Relaxed structures: Zn4SnSiO8

In Zn4SnSiO8, every Zn atom was replaced by Mg, Cu or Cd. Each began in the structure of Zn4SnSiO8, and the atoms and the lattice relaxed within its symmetry.

Cd4SnSiO8 (P2/m), unstable to distortion according to a learned potential, relaxed in PBE (GPAW):
{"group": "P2/m", "cell": {"a": 5.579, "b": 3.102, "c": 9.903, "beta": 92.22}, "sites": [["Cd", "2n", 0.0585, 0.5, 0.3381], ["Cd", "2n", 0.4407, 0.5, 0.8098], ["O", "2m", 0.1305, 0, 0.8049], ["O", "2m", 0.3778, 0, 0.3341], ["O", "2n", 0.2409, 0.5, 0.0456], ["O", "2n", 0.2949, 0.5, 0.5402], ["Si", "1g", 0.5, 0, 0.5], ["Sn", "1a", 0, 0, 0]]}

Cd4SnSiO8 (P2/m), held on the lattice of Zn4SnSiO8, relaxed in PBE (GPAW):
{"group": "P2/m", "cell": {"a": 5.106, "b": 3.016, "c": 9.726, "beta": 92.38}, "sites": [["Cd", "2n", 0.0556, 0.5, 0.3371], ["Cd", "2n", 0.4424, 0.5, 0.8098], ["O", "2m", 0.1239, 0, 0.8053], ["O", "2m", 0.3797, 0, 0.3326], ["O", "2n", 0.254, 0.5, 0.0398], ["O", "2n", 0.2877, 0.5, 0.5392], ["Si", "1g", 0.5, 0, 0.5], ["Sn", "1a", 0, 0, 0]]}
